Relaxed structures: LiRh

Biaxial strain was applied to LiRh in the (0001) plane. Positive strain is tensile. The atoms and the rest of the lattice relaxed, so that the only stress is the imposed one.

LiRh (P-6m2), relaxed in PBEsol (GPAW):
{"group": "P-6m2", "cell": {"a": 2.636, "c": 4.355}, "sites": [["Li", "1b", 0, 0, 0.5], ["Rh", "1e", "2/3", "1/3", 0]]}

LiRh (P-6m2), -1% biaxial strain in the (0001) plane, relaxed in PBEsol (GPAW):
{"group": "P-6m2", "cell": {"a": 2.609, "c": 4.367}, "sites": [["Li", "1b", 0, 0, 0.5], ["Rh", "1e", "2/3", "1/3", 0]]}

LiRh (P-6m2), -2% biaxial strain in the (0001) plane, relaxed in PBEsol (GPAW):
{"group": "P-6m2", "cell": {"a": 2.583, "c": 4.379}, "sites": [["Li", "1b", 0, 0, 0.5], ["Rh", "1e", "2/3", "1/3", 0]]}

LiRh (P-6m2), -3% biaxial strain in the (0001) plane, relaxed in PBEsol (GPAW):
{"group": "P-6m2", "cell": {"a": 2.557, "c": 4.391}, "sites": [["Li", "1b", 0, 0, 0.5], ["Rh", "1e", "2/3", "1/3", 0]]}

LiRh (P-6m2), -3% biaxial strain in the (0001) plane, other dimensions held, relaxed in PBEsol (GPAW):
{"group": "P-6m2", "cell": {"a": 2.557, "c": 4.355}, "sites": [["Li", "1b", 0, 0, 0.5], ["Rh", "1e", "2/3", "1/3", 0]]}
